Relaxed structures: TiO2

In TiO2, every Ti atom was replaced by Zr or Sn. Each began in the structure of TiO2, and the atoms and the lattice relaxed within its symmetry.

ZrO2 (Pbcn), relaxed in PBE (GPAW):
{"group": "Pbcn", "cell": {"a": 4.977, "b": 5.785, "c": 5.26}, "sites": [["O", "8d", 0.2247, 0.3933, 0.576], ["Zr", "4c", 0, 0.3173, 0.25]]}

SnO2 (Pbcn), relaxed in PBE (GPAW):
{"group": "Pbcn", "cell": {"a": 4.778, "b": 5.81, "c": 5.293}, "sites": [["O", "8d", 0.23, 0.3926, 0.5784], ["Sn", "4c", 0, 0.3351, 0.25]]}
